Relaxed structures from a DFT study of Si on Sr's site in SrTiO3 (Pm-3m)

They can include metastable forms and reference structures, such as a clean host or a free molecule. Learned potentials proposed many of the starting structures, and made any amorphous part.

A periodic cell (36 O, 1 Si, 11 Sr and 12 Ti atoms, charge +2), relaxed in r2SCAN:
60
Lattice="3.9067 7.8133 3.9067 3.9067 3.9067 -7.8133 -3.9067 7.8133 -3.9067" pbc="T T T"
O 1.915 11.723 -9.766
O 2.135 7.771 -9.554
Sr -0.047 7.893 -7.822
O 1.891 9.856 -7.803
Sr 0.029 11.708 -7.832
O 2.121 13.647 -7.773
O 1.866 7.734 -6.059
O 3.936 9.607 -5.98
O 0.003 13.548 -5.978
Ti 5.681 13.843 -5.988
Ti -1.879 9.715 -5.876
Ti 1.938 9.749 -5.946
Ti 5.761 9.668 -5.883
O 5.714 11.749 -5.924
Ti 1.899 13.677 -5.916
O 1.841 15.628 -5.894
O 3.918 17.43 -5.885
Ti 2.064 5.793 -5.793
O -1.607 7.817 -5.771
O 0.031 9.901 -5.806
O 2.106 11.714 -5.79
O 3.954 6.028 -5.667
O 2.023 3.869 -5.589
O 3.915 13.812 -5.596
Sr 0.028 11.697 -3.965
Sr 0.053 3.903 -3.933
O -1.741 5.706 -3.861
O 1.855 5.945 -3.912
Sr 0.049 7.813 -3.877
Sr 3.893 7.813 -3.853
O 2.041 9.683 -3.926
O 5.672 9.839 -3.876
O -1.979 9.881 -3.882
Sr 3.855 11.697 -3.911
O 6.35 12.992 -3.904
O 1.732 13.752 -3.817
O 1.975 17.475 -3.845
O 3.941 13.511 -2.145
O 1.788 3.873 -1.991
Ti -1.988 5.936 -2.025
O 0.004 9.643 -2.031
Ti -1.936 9.713 -2.03
Ti 1.93 9.812 -2.028
Ti 5.874 9.819 -2.002
O 1.728 11.771 -2.007
Ti 2.082 13.745 -1.963
Ti 1.91 5.845 -1.925
O 2.043 7.817 -1.869
O -1.709 11.779 -1.884
O 0.032 5.946 -1.802
O 3.855 9.89 -1.844
O -0.054 14.415 -1.387
Sr 3.937 7.819 -0.176
Sr -0.026 7.821 -0.059
Sr 0.035 3.841 0.003
O 1.812 9.921 0.035
Sr -0.036 11.844 -0.041
O 2.169 5.814 0.052
O 3.894 9.287 1.95
Si 3.188 8.065 2.832

A periodic cell (36 O, 1 Si, 11 Sr and 12 Ti atoms), relaxed in r2SCAN:
60
Lattice="3.9067 7.8133 3.9067 3.9067 3.9067 -7.8133 -3.9067 7.8133 -3.9067" pbc="T T T"
Ti 1.907 13.614 -9.81
O 0.031 9.692 -9.658
O 1.993 11.737 -9.646
O 1.933 6.008 -7.787
Sr -0.003 7.823 -7.817
O 2.001 9.728 -7.781
Sr -0.026 11.71 -7.839
Sr 3.868 11.729 -7.849
O 2.004 13.712 -7.799
Sr 3.896 15.616 -7.819
Ti 1.998 5.826 -5.933
O -1.797 7.847 -5.906
Ti 1.891 9.749 -5.9
O 0.018 9.861 -5.867
O 2.018 11.74 -5.867
O 0.017 13.66 -5.897
Ti 1.921 13.666 -5.898
O 1.937 15.661 -5.875
O 1.953 3.943 -5.754
O 3.926 6.007 -5.764
O 1.905 7.843 -5.776
Ti -2.022 9.724 -5.809
O 3.946 9.75 -5.807
O 3.937 13.677 -5.819
O 6.007 11.722 -5.643
Si 7.26 11.201 -4.432
Sr 0.017 11.697 -3.961
O 1.958 1.973 -3.893
Sr 0.001 3.919 -3.914
O -1.806 5.849 -3.875
O 1.914 5.887 -3.889
Sr -0.021 7.812 -3.926
Sr 3.846 7.801 -3.882
O 1.955 9.831 -3.885
O -1.881 9.855 -3.883
O 6.048 9.944 -3.892
Sr 3.87 11.729 -3.92
O 1.877 13.677 -3.877
O 0.026 2.028 -2.012
O -1.911 3.913 -1.984
Ti 1.909 5.845 -2.013
Ti -2.015 5.913 -2.015
O 2.019 7.838 -1.954
Ti 1.915 9.763 -1.987
O 3.934 9.834 -1.979
O 3.91 13.626 -1.992
Ti 2.011 13.691 -1.957
O 1.96 3.941 -1.922
O 0.026 5.905 -1.872
O 0.013 9.725 -1.936
Ti 5.858 9.789 -1.883
O -1.834 11.753 -1.909
O 1.877 11.753 -1.892
O 0.008 13.901 -1.752
Sr -0.051 3.865 -0.065
O 2.039 5.924 0.041
Sr 3.907 7.824 -0.029
O 1.95 9.698 0.034
Ti 1.862 5.759 1.859
Ti 1.944 9.833 1.939

A periodic cell (36 O, 1 Si, 11 Sr and 12 Ti atoms, charge +1, atomic moments summing to 0.6 μB), relaxed in r2SCAN:
60
Lattice="3.9067 7.8133 3.9067 3.9067 3.9067 -7.8133 -3.9067 7.8133 -3.9067" pbc="T T T"
Ti 1.911 13.605 -9.803
O 0.04 9.694 -9.69
O 1.956 11.74 -9.644
Sr 3.859 11.739 -7.855
O 1.961 6.012 -7.786
Sr 0.001 7.826 -7.813
O 1.995 9.721 -7.785
Sr -0.024 11.717 -7.827
O 2.004 13.729 -7.797
Sr 3.904 15.599 -7.803
Ti 2.015 5.829 -5.932
O -1.777 7.854 -5.9
Ti 1.873 9.741 -5.904
O 0.014 9.885 -5.862
O 2.042 11.745 -5.869
O 0.02 13.648 -5.892
Ti 1.917 13.661 -5.898
O 1.924 15.675 -5.864
O 2.031 3.947 -5.836
O 3.937 6.032 -5.782
O 1.887 7.845 -5.765
Ti -2.016 9.72 -5.794
O 3.939 9.722 -5.813
O 3.942 13.702 -5.808
O 5.973 11.726 -5.575
Si 7.115 11.103 -4.505
Sr 0.021 11.688 -3.974
O 1.962 2.007 -3.893
Sr 0.003 3.922 -3.92
O -1.825 5.889 -3.871
O 1.925 5.86 -3.895
Sr -0.007 7.811 -3.916
Sr 3.84 7.79 -3.873
O -1.888 9.824 -3.877
O 1.963 9.848 -3.883
O 6.066 9.928 -3.897
Sr 3.84 11.737 -3.906
O 1.868 13.673 -3.862
O 0.027 1.953 -1.973
O -1.875 3.914 -2.001
Ti 1.91 5.839 -2.026
Ti -2.007 5.919 -2.012
O 2.045 7.841 -1.972
Ti 1.912 9.758 -1.986
O 3.945 9.867 -1.978
O 3.917 13.601 -1.99
Ti 2.051 13.693 -1.951
O 1.922 3.941 -1.896
O 0.03 5.934 -1.873
O 0.017 9.709 -1.931
O -1.792 11.747 -1.931
O 1.845 11.768 -1.877
Ti 5.854 9.785 -1.848
O 0.013 13.983 -1.719
Sr -0.059 3.864 -0.078
O 2.047 5.954 0.037
Sr 3.918 7.831 -0.041
O 1.959 9.68 0.045
Ti 1.819 5.704 1.807
Ti 1.937 9.862 1.935

A periodic cell (36 O, 1 Si, 11 Sr and 12 Ti atoms, charge +2), relaxed in r2SCAN:
60
Lattice="3.9067 7.8133 3.9067 3.9067 3.9067 -7.8133 -3.9067 7.8133 -3.9067" pbc="T T T"
O 0.002 9.818 -9.811
Ti 1.916 13.67 -9.764
Sr 0.015 7.845 -7.852
O 2.599 5.587 -7.816
O -1.813 9.694 -7.759
O 1.854 9.777 -7.788
Sr 0.045 11.71 -7.82
O 2.16 13.677 -7.817
Sr 3.881 15.653 -7.823
O 5.708 7.786 -5.96
Ti 5.737 13.756 -5.969
O 2.107 7.778 -5.934
Ti 2.059 9.767 -5.899
Ti -1.823 9.851 -5.938
O 3.947 9.977 -5.94
Ti 1.914 13.677 -5.856
O 2.089 15.596 -5.855
Ti 2.078 5.825 -5.832
O 1.802 11.711 -5.835
O 5.724 15.569 -5.77
O -0.048 9.54 -5.666
O 3.966 13.441 -5.623
O 3.904 5.787 -5.484
O -1.79 5.749 -3.892
O 1.802 5.832 -3.89
Sr -0.006 7.752 -3.893
Sr 3.934 7.822 -3.907
O -2.608 9.519 -3.927
O 2.088 9.74 -3.916
O 5.737 9.677 -3.902
Sr 0.071 11.752 -3.921
O 1.831 13.758 -3.873
Sr 3.957 11.672 -3.848
O -0.065 9.854 -2.203
O 3.921 5.966 -2.072
O 3.882 13.856 -2.115
Ti -2.01 5.947 -2.025
Ti 1.919 5.905 -1.961
O 1.835 7.812 -1.975
Ti 1.968 9.767 -2.041
Ti 5.909 9.798 -2.041
O 2.092 11.705 -1.973
O -1.818 7.792 -1.904
O 5.703 11.697 -1.874
O 0.005 13.314 -1.908
Ti 1.949 13.649 -1.94
O 2.107 3.877 -1.84
O 0.013 5.74 -1.844
O 3.892 9.65 -1.841
O 1.328 15.636 -1.687
Sr -0.042 7.789 -0.055
Sr 3.933 7.822 -0.096
Sr 0.006 4.002 -0.007
O 2.06 5.983 0.036
O 1.748 9.717 0.012
Sr 3.92 11.726 -0.044
O 3.897 9.918 1.794
Ti 2.094 5.844 1.955
O 2.603 7.83 2.195
Si 3.907 8.709 3.003

A periodic cell (36 O, 1 Si, 11 Sr and 12 Ti atoms), relaxed in r2SCAN:
60
Lattice="3.9067 7.8133 3.9067 3.9067 3.9067 -7.8133 -3.9067 7.8133 -3.9067" pbc="T T T"
O 1.415 11.707 -9.916
Ti 1.921 9.727 -9.796
O 1.95 9.798 -7.888
O 1.765 13.661 -7.891
Sr 3.906 11.723 -7.809
Sr -0.043 11.723 -7.712
Si 3.877 4.253 -7.044
O 3.855 5.881 -6.215
O 2.398 3.9 -6.026
O -1.799 7.796 -5.99
O -0.028 9.88 -5.965
O 3.841 13.834 -6.025
Ti 1.839 5.918 -5.863
O 1.799 7.791 -5.899
O 3.856 9.629 -5.875
Ti 1.941 9.807 -5.869
O 2.051 11.718 -5.914
O 5.636 11.72 -5.941
O 1.705 15.62 -5.871
O 3.862 17.26 -5.873
Ti -1.994 9.743 -5.824
Ti 5.868 9.838 -5.811
O -0.049 13.526 -5.809
Ti 5.893 13.646 -5.823
Ti 1.959 13.697 -5.85
O 2.015 5.835 -3.982
O 5.785 9.655 -3.964
O -1.836 9.798 -3.972
O 1.863 9.759 -3.957
O 2.018 13.644 -3.965
O 5.638 13.727 -3.974
Sr -0.051 7.842 -3.933
Sr 3.877 7.84 -3.918
Sr -0.015 11.738 -3.933
Sr 3.897 11.737 -3.936
Sr 3.882 15.628 -3.932
O -0.076 6.101 -2.052
O -0.045 13.721 -2.134
O -1.821 3.912 -1.987
O 1.774 3.93 -1.993
O 2.112 7.828 -2.015
Ti 5.896 9.723 -1.962
O 3.895 10.005 -2.029
O -1.896 11.692 -2.022
O 1.728 11.695 -2.025
Ti 1.95 5.88 -1.934
O -0.084 9.529 -1.924
Ti -1.918 9.841 -1.945
Ti 1.988 9.793 -1.948
O 3.901 13.429 -1.932
Ti 1.861 13.704 -1.918
O 1.827 5.872 -0.05
O 1.953 9.768 -0.057
O 5.808 9.828 -0.082
O 1.941 13.585 -0.067
Sr 0 3.942 -0.029
Sr 3.89 7.823 0.03
Sr 0.01 11.742 -0.032
Sr 3.876 11.709 0.036
O 3.874 9.717 1.856

A periodic cell (78 O, 1 Si, 25 Sr and 26 Ti atoms, charge +2), relaxed in r2SCAN:
130
Lattice="11.72 3.9067 0 0 11.72 -3.9067 3.9067 0 11.72" pbc="T T T"
O 9.653 11.702 -2.05
O 7.819 9.611 -2.037
Ti 1.907 9.795 -2.007
Ti 9.735 9.843 -1.953
O 11.714 13.538 -1.975
Ti 9.773 13.735 -1.998
O 2.059 7.786 -1.887
Ti 5.815 9.753 -1.946
O 11.709 9.888 -1.857
O 1.957 11.704 -1.913
O 5.931 11.7 -1.911
O 3.915 9.822 -1.825
O 7.795 13.709 -1.808
O 1.907 2.023 0.012
Sr 7.761 3.896 0.031
O 10.243 5.157 -0.004
O 2.038 5.788 0.012
O 5.722 5.891 0.003
Sr 3.873 7.822 0.002
Sr 7.746 7.896 0.038
O 5.957 9.73 0.018
O 1.858 9.805 0.039
O 9.645 9.882 0.007
Sr 3.913 11.709 -0.029
Sr 7.796 11.749 -0.001
Sr 11.726 11.716 0.009
O 9.858 13.522 0.046
Sr 3.903 3.914 0.058
Sr 11.787 7.81 0.056
O 7.86 5.807 1.734
O 9.742 7.738 1.72
Ti 1.92 1.889 1.884
O 3.916 1.901 1.876
O 5.825 3.911 1.933
Ti 5.89 5.861 1.936
O 1.896 7.812 1.926
Ti 1.949 9.735 1.917
O 3.904 9.722 1.854
Ti 9.768 9.741 1.921
O 11.709 9.706 1.876
O 5.808 11.718 1.938
O 7.802 13.607 1.899
Ti 9.758 13.65 1.914
Ti 5.867 1.945 1.954
O 2.002 3.904 2.038
Ti 1.972 5.823 1.963
Ti 9.823 5.796 2.019
O 5.905 7.811 2.002
Ti 5.847 9.768 1.955
O 3.91 5.898 2.055
O 7.798 9.773 2.091
O 9.808 11.694 2.063
O 11.726 13.723 2.107
O 9.756 3.863 2.242
O 11.74 5.933 2.158
Sr 3.933 11.7 3.72
Sr 7.826 11.72 3.844
Sr 11.68 11.661 3.839
O 2.076 1.895 3.927
O 5.751 1.981 3.928
Sr 3.916 3.878 3.869
Sr 7.788 3.898 3.921
Sr 11.731 3.863 3.892
O 5.991 5.858 3.904
O 9.639 5.977 3.884
Sr 3.918 7.762 3.851
Sr 7.812 7.813 3.891
Sr 11.725 7.813 3.896
O 9.845 9.642 3.899
O 13.578 9.86 3.928
O 9.67 13.748 3.927
O 5.645 9.814 3.979
O 13.899 13.609 3.984
O 11.705 5.771 5.749
O 11.742 13.469 5.727
Ti 5.852 1.986 5.849
O 9.678 3.918 5.782
O 3.903 5.708 5.755
Ti 13.661 5.843 5.761
O 13.537 7.83 5.778
O 7.788 9.58 5.758
Ti 9.786 9.78 5.841
O 9.582 11.717 5.793
Ti 13.567 13.546 5.832
Ti 9.727 13.69 5.833
O 5.946 3.92 5.898
Ti 5.844 5.919 5.852
Ti 9.764 5.869 5.874
O 9.888 7.822 5.922
O 5.587 7.866 5.857
Ti 13.697 9.715 5.856
Ti 5.95 9.854 5.896
O 11.72 9.95 5.946
O 6.224 11.739 5.875
O 1.994 0.014 5.971
O 3.886 2.043 5.982
O 7.799 6.007 5.958
O 13.947 11.754 5.989
O 3.861 10.517 6.409
O 5.904 1.924 7.841
Sr 3.936 3.948 7.763
Sr 7.793 3.91 7.764
Sr 11.67 3.887 7.752
O 9.877 5.804 7.822
O 5.768 5.891 7.82
O 13.539 6.044 7.834
Sr 7.805 7.812 7.831
Sr 11.639 7.89 7.752
O 13.755 9.64 7.827
O 6.038 9.675 7.846
O 9.671 9.802 7.81
O 9.872 13.622 7.806
O 13.466 13.762 7.847
Sr 3.935 7.843 7.877
Sr 7.831 11.727 7.861
Sr 11.677 11.716 7.855
Ti 13.501 6.045 9.628
O 3.89 1.454 9.733
O 5.618 3.855 9.731
O 13.508 3.93 9.68
O 7.804 5.666 9.68
O 9.639 7.785 9.727
Ti 5.936 1.936 9.762
O 9.978 3.905 9.818
Ti 9.68 5.845 9.776
Ti 5.804 5.86 9.773
O 7.822 2.184 9.857
O 11.729 6.035 9.971
O 13.885 7.771 10.003
Si 14.887 4.154 10.625

A periodic cell (78 O, 1 Si, 25 Sr and 26 Ti atoms), relaxed in r2SCAN:
130
Lattice="11.72 3.9067 0 0 11.72 -3.9067 3.9067 0 11.72" pbc="T T T"
Ti 1.914 9.792 -2.004
O 7.83 9.786 -1.959
O 9.767 11.748 -2.005
O 7.853 13.668 -2.021
O 1.985 7.818 -1.925
O 5.918 7.813 -1.937
O 3.942 9.755 -1.892
Ti 5.841 9.772 -1.933
Ti 9.762 9.805 -1.947
O 11.726 9.78 -1.922
O 5.883 11.728 -1.934
Ti 9.776 13.7 -1.881
O 2.045 11.729 -1.847
O 11.75 13.611 -1.829
O 2.053 2.034 0.024
O 5.854 1.957 0.013
Sr 3.906 3.917 0.019
Sr 7.796 3.922 0.023
O 1.974 5.878 0.025
O 5.887 5.866 0.013
O 9.718 5.982 0.03
Sr 3.912 7.815 -0.01
Sr 7.817 7.829 0.02
Sr 11.736 7.792 0.014
O 1.99 9.745 0.028
O 5.904 9.779 0.028
O 9.753 9.792 0.008
Sr 3.926 11.726 0.001
Sr 7.811 11.724 0.029
Sr 11.742 11.703 0.019
O 9.752 13.652 0.019
Ti 1.922 1.907 1.922
Ti 9.816 5.824 1.908
Ti 1.97 9.754 1.885
O 1.988 11.723 1.947
O 3.935 1.968 1.995
Ti 5.85 1.959 1.974
O 1.992 3.92 1.987
O 5.886 3.916 1.969
Ti 1.974 5.828 1.965
O 3.924 5.887 1.977
Ti 5.898 5.868 1.959
O 7.827 5.88 1.981
O 11.741 5.95 2.045
O 1.95 7.825 2.016
O 5.882 7.827 1.967
O 9.761 7.842 1.988
Ti 9.78 9.743 1.968
O 3.92 9.763 1.963
Ti 5.868 9.774 1.968
O 7.82 9.797 2.02
O 11.735 9.764 1.959
O 5.858 11.732 1.984
O 9.799 11.733 1.976
O 7.835 13.667 1.993
Ti 9.777 13.673 1.989
O 11.738 13.708 1.966
O 9.723 3.932 2.082
O 1.98 1.986 3.936
O 5.919 1.961 3.921
Sr 3.921 3.889 3.901
Sr 7.815 3.931 3.927
Sr 11.73 3.918 3.873
O 5.872 5.879 3.922
O 9.768 5.909 3.938
Sr 3.942 7.771 3.865
Sr 7.85 7.802 3.894
Sr 11.73 7.802 3.903
O 5.791 9.762 3.943
O 9.814 9.788 3.93
O 13.673 9.775 3.94
Sr 3.928 11.739 3.891
Sr 7.832 11.734 3.909
Sr 11.69 11.671 3.862
O 9.823 13.682 3.928
O 13.718 13.733 3.944
Ti 13.686 5.831 5.841
Ti 9.779 5.871 5.839
O 7.833 9.722 5.83
O 6.004 11.746 5.808
Ti 13.582 13.572 5.766
O 3.924 1.99 5.881
Ti 5.879 1.969 5.899
O 5.902 3.926 5.867
O 9.754 3.917 5.862
O 3.913 5.829 5.867
O 11.736 5.842 5.875
Ti 5.87 5.878 5.868
O 7.816 5.933 5.884
O 5.766 7.845 5.86
O 9.831 7.833 5.895
O 13.65 7.814 5.922
Ti 13.698 9.71 5.876
Ti 5.933 9.785 5.868
Ti 9.804 9.77 5.872
O 11.744 9.83 5.896
O 9.761 11.733 5.878
O 13.757 11.746 5.904
Ti 9.7 13.683 5.887
O 11.756 13.69 5.926
O 3.919 9.978 6.063
Si 15.098 15.099 7.288
O 5.888 1.987 7.826
Sr 3.939 3.918 7.829
Sr 7.804 3.921 7.84
Sr 11.685 3.94 7.772
O 13.678 5.782 7.848
O 5.86 5.883 7.824
O 9.787 5.86 7.83
Sr 3.936 7.798 7.842
Sr 7.838 7.807 7.844
Sr 11.716 7.81 7.827
O 5.998 9.714 7.84
O 9.759 9.788 7.828
O 13.699 9.786 7.825
Sr 7.783 11.728 7.841
O 13.88 13.865 7.826
Sr 11.674 11.693 7.858
O 3.937 2.061 9.719
O 13.665 7.828 9.745
Ti 5.811 1.923 9.818
O 7.841 2.006 9.758
O 5.894 3.935 9.78
O 9.803 3.911 9.784
O 11.76 5.801 9.766
Ti 5.867 5.863 9.785
O 7.841 5.87 9.781
Ti 9.776 5.857 9.768
Ti 13.683 5.926 9.772
O 13.863 3.909 9.978

A periodic cell (78 O, 1 Si, 25 Sr and 26 Ti atoms, charge +1, atomic moments summing to 0.6 μB), relaxed in r2SCAN:
130
Lattice="11.72 3.9067 0 0 11.72 -3.9067 3.9067 0 11.72" pbc="T T T"
O 2.001 7.808 -1.961
O 7.828 9.743 -1.984
Ti 1.893 9.764 -2.015
Ti 9.738 9.814 -1.96
O 9.742 11.747 -1.986
O 7.853 13.694 -2.047
O 5.877 7.8 -1.919
O 3.935 9.775 -1.888
Ti 5.818 9.751 -1.939
O 11.716 9.804 -1.909
O 5.908 11.718 -1.949
O 11.738 13.607 -1.861
O 2.004 11.718 -1.837
Ti 9.746 13.692 -1.847
O 2.044 1.987 0.021
O 5.833 1.969 0.008
Sr 3.884 3.906 0.014
Sr 7.746 3.919 0.025
O 5.865 5.84 0.012
O 1.98 5.903 0.023
O 9.74 5.981 0.023
Sr 3.902 7.794 -0.02
Sr 7.792 7.821 0.008
Sr 11.727 7.79 0.004
O 1.971 9.704 0.019
O 5.912 9.784 0.026
O 9.723 9.76 -0.001
Sr 3.913 11.708 -0.009
Sr 7.79 11.71 0.041
Sr 11.729 11.687 0.01
O 9.735 13.683 0.008
Ti 1.907 1.889 1.915
O 2.004 3.912 1.948
Ti 9.798 5.816 1.886
Ti 5.884 5.857 1.948
Ti 1.949 9.725 1.864
O 11.721 9.727 1.937
O 2.042 11.72 1.91
O 9.834 11.732 1.938
O 11.726 13.76 1.95
O 3.932 1.933 2
Ti 5.83 1.946 1.981
O 5.856 3.908 1.981
O 9.759 3.924 2.019
Ti 1.962 5.808 1.96
O 7.815 5.842 1.964
O 3.91 5.905 1.988
O 11.731 5.948 2.025
O 1.894 7.824 2.05
O 5.907 7.82 1.958
O 9.725 7.835 1.999
O 3.907 9.71 1.953
Ti 9.761 9.729 1.951
Ti 5.847 9.761 1.956
O 7.807 9.828 2.031
O 5.794 11.726 1.983
O 7.825 13.606 1.997
Ti 9.764 13.657 2.013
Sr 3.941 7.746 3.846
Sr 11.662 11.631 3.837
O 5.923 1.946 3.914
O 1.963 2.012 3.936
Sr 3.916 3.873 3.892
Sr 7.805 3.926 3.925
Sr 11.72 3.906 3.873
O 5.875 5.888 3.92
O 9.757 5.874 3.931
Sr 7.849 7.791 3.877
Sr 11.722 7.778 3.893
O 13.641 9.727 3.94
O 5.764 9.756 3.946
O 9.81 9.802 3.924
Sr 3.924 11.735 3.86
Sr 7.82 11.719 3.903
O 9.822 13.651 3.923
O 13.699 13.775 3.934
Ti 13.525 13.504 5.708
O 3.901 5.753 5.848
Ti 13.675 5.801 5.827
Ti 9.767 5.857 5.824
O 7.817 9.649 5.817
O 6.033 11.733 5.819
O 3.916 2.044 5.872
Ti 5.87 1.96 5.895
O 5.956 3.922 5.854
O 9.678 3.913 5.886
O 11.726 5.77 5.877
Ti 5.866 5.867 5.858
O 7.804 5.992 5.886
O 5.686 7.843 5.882
O 9.882 7.826 5.871
Ti 13.698 9.668 5.874
Ti 5.961 9.761 5.852
Ti 9.82 9.755 5.864
O 11.731 9.891 5.911
O 9.679 11.722 5.894
O 13.82 11.733 5.851
O 11.742 13.608 5.934
Ti 9.666 13.663 5.897
O 13.574 7.803 5.96
O 3.916 10.059 6.065
Si 14.951 15 7.191
O 5.859 1.982 7.821
Sr 3.934 3.9 7.822
Sr 7.782 3.913 7.834
Sr 11.658 3.934 7.763
O 5.837 5.857 7.82
O 9.785 5.874 7.83
Sr 3.931 7.764 7.847
Sr 7.826 7.795 7.84
Sr 11.693 7.8 7.824
O 5.968 9.745 7.834
O 9.735 9.758 7.826
O 13.712 9.811 7.82
Sr 7.779 11.71 7.846
O 13.904 13.841 7.82
O 13.68 5.736 7.856
Sr 11.645 11.675 7.869
O 7.825 2.052 9.74
Ti 13.657 5.952 9.75
O 13.71 7.815 9.716
Ti 5.793 1.896 9.807
O 3.926 1.963 9.75
O 5.833 3.923 9.801
O 9.843 3.897 9.761
Ti 5.841 5.838 9.78
O 7.829 5.824 9.769
Ti 9.75 5.838 9.753
O 11.757 5.829 9.783
O 13.805 3.904 10.035

A periodic cell (78 O, 26 Sr and 26 Ti atoms), relaxed in r2SCAN:
130
Lattice="11.72 3.9067 0 0 11.72 -3.9067 3.9067 0 11.72" pbc="T T T"
O 2.046 7.82 -1.995
O 7.813 9.678 -1.967
Ti 9.758 9.75 -1.961
Ti 1.943 9.756 -1.959
Ti 5.85 9.758 -1.961
O 5.951 11.724 -1.988
O 11.721 13.587 -1.963
Ti 9.757 13.662 -1.959
O 5.77 7.819 -1.911
O 3.906 9.867 -1.941
O 11.722 9.866 -1.936
O 1.857 11.726 -1.909
O 9.676 11.724 -1.908
O 7.812 13.771 -1.937
O 1.943 1.914 0.003
O 5.869 1.994 0.003
Sr 3.897 3.899 -0.004
Sr 7.804 3.899 -0.001
O 5.849 5.827 0.003
O 1.969 5.908 0.002
O 9.774 5.907 0.003
Sr 3.896 7.808 -0.01
Sr 7.808 7.808 -0.005
Sr 11.709 7.804 -0.007
O 1.938 9.731 0.002
O 9.751 9.731 0.003
O 5.873 9.811 0.004
Sr 3.895 11.711 -0.006
Sr 7.812 11.71 -0.006
Sr 11.711 11.712 -0.008
O 9.778 13.719 0.004
Ti 1.944 1.942 1.95
O 3.905 1.864 1.946
Ti 5.852 1.944 1.948
O 2.045 3.912 1.913
O 9.861 3.91 1.915
Ti 1.944 5.85 1.944
O 7.815 5.768 1.946
Ti 5.85 5.853 1.946
Ti 9.758 5.851 1.946
O 5.956 7.817 1.914
O 3.907 9.676 1.943
O 11.718 9.675 1.939
Ti 1.945 9.757 1.949
Ti 5.856 9.758 1.946
Ti 9.759 9.756 1.948
O 2.046 11.725 1.919
O 9.862 11.721 1.918
O 7.812 13.581 1.944
Ti 9.759 13.664 1.945
O 5.769 3.912 1.995
O 3.909 5.96 1.969
O 11.72 5.96 1.961
O 1.857 7.817 1.996
O 9.672 7.815 1.998
O 7.813 9.866 1.972
O 5.763 11.724 1.995
O 11.718 13.772 1.966
O 5.851 1.915 3.91
O 1.958 1.998 3.909
Sr 3.9 3.898 3.895
Sr 7.806 3.902 3.9
Sr 11.713 3.9 3.9
O 9.757 5.819 3.909
O 5.873 5.905 3.91
Sr 3.9 7.806 3.901
Sr 7.806 7.802 3.899
Sr 11.715 7.804 3.901
O 5.849 9.727 3.911
O 13.657 9.729 3.907
O 9.78 9.81 3.909
Sr 3.9 11.713 3.902
Sr 7.808 11.716 3.903
Sr 11.716 11.712 3.907
O 9.753 13.638 3.909
O 13.683 13.718 3.908
O 5.951 3.911 5.822
O 3.907 5.773 5.847
Ti 5.855 5.849 5.849
Ti 13.668 5.851 5.85
O 9.857 7.816 5.821
O 7.814 9.676 5.848
O 5.954 11.724 5.819
O 13.763 11.726 5.823
Ti 5.854 1.943 5.852
O 3.906 2.05 5.868
O 9.67 3.911 5.904
Ti 9.758 5.85 5.852
O 11.718 5.769 5.857
O 7.812 5.958 5.878
O 5.768 7.818 5.909
O 13.582 7.817 5.904
Ti 5.851 9.759 5.856
Ti 9.755 9.754 5.854
Ti 13.666 9.756 5.851
O 3.904 9.867 5.875
O 11.718 9.862 5.878
O 9.674 11.723 5.901
O 11.717 13.584 5.851
Ti 9.757 13.666 5.855
Ti 13.665 13.664 5.854
O 5.868 1.999 7.815
Sr 3.902 3.896 7.805
Sr 7.803 3.896 7.809
Sr 11.711 3.895 7.81
O 5.845 5.822 7.817
O 13.665 5.826 7.816
O 9.777 5.903 7.815
Sr 3.899 7.807 7.811
Sr 7.807 7.808 7.809
Sr 11.708 7.805 7.803
O 9.751 9.733 7.817
O 5.872 9.818 7.818
O 13.691 9.815 7.815
Sr 7.802 11.715 7.809
Sr 11.713 11.714 7.812
O 13.661 13.637 7.814
Sr 15.619 15.622 7.809
O 9.861 3.913 9.733
O 13.768 7.821 9.725
O 3.909 1.863 9.762
Ti 5.851 1.944 9.763
O 7.811 2.05 9.778
O 5.763 3.911 9.812
O 13.577 3.914 9.81
O 7.815 5.771 9.752
Ti 13.664 5.848 9.759
Ti 5.849 5.85 9.76
Ti 9.754 5.852 9.76
O 11.722 5.963 9.776

A periodic cell (36 O, 1 Si, 11 Sr and 12 Ti atoms, charge +2), relaxed in HSE06:
60
Lattice="3.9067 7.8133 3.9067 3.9067 3.9067 -7.8133 -3.9067 7.8133 -3.9067" pbc="T T T"
O 1.95 11.712 -9.75
O 2.116 7.757 -9.557
Sr -0.044 7.893 -7.831
O 1.9 9.849 -7.785
Sr 0.025 11.709 -7.822
O 2.111 13.652 -7.752
O -1.918 9.667 -7.729
O 1.888 7.722 -6.046
O 3.941 9.626 -5.97
Ti 1.94 9.773 -5.965
O 0.013 13.566 -5.966
Ti 5.66 13.847 -6.004
Ti -1.863 9.703 -5.893
Ti 5.748 9.669 -5.891
O 5.697 11.76 -5.932
Ti 1.885 13.692 -5.938
O 1.853 15.628 -5.876
O 3.928 17.442 -5.873
Ti 2.096 5.8 -5.777
O -1.603 7.816 -5.765
O 0.039 9.879 -5.796
O 2.091 11.712 -5.783
O 3.96 6.006 -5.656
O 2.015 3.863 -5.591
O 3.913 13.809 -5.603
Sr 0.031 11.705 -3.974
Sr 0.051 3.907 -3.934
O 1.877 5.928 -3.922
Sr 0.069 7.813 -3.891
Sr 3.886 7.818 -3.851
O 2.038 9.689 -3.906
O 5.656 9.819 -3.856
O -1.977 9.875 -3.862
Sr 3.853 11.703 -3.917
O 6.349 12.992 -3.911
O -1.743 5.708 -3.846
O 1.741 13.754 -3.79
Ti -2.011 5.932 -2.052
Ti -1.927 9.699 -2.054
O 3.948 13.512 -2.134
O 1.816 3.867 -1.982
O 0.002 9.657 -2.026
Ti 1.934 9.82 -2.038
Ti 5.865 9.833 -2.022
O 1.743 11.765 -1.996
Ti 2.126 13.747 -1.985
Ti 1.892 5.843 -1.914
O 2.02 7.806 -1.878
O -1.73 11.799 -1.883
O 0.051 5.928 -1.813
O 3.854 9.879 -1.831
O -0.084 14.417 -1.392
Sr 3.927 7.815 -0.196
Sr -0.038 7.824 -0.075
Sr -0.045 11.85 -0.053
Sr 0.022 3.839 -0.009
O 1.793 9.919 0.043
O 2.148 5.818 0.055
O 3.9 9.285 1.934
Si 3.175 8.074 2.813
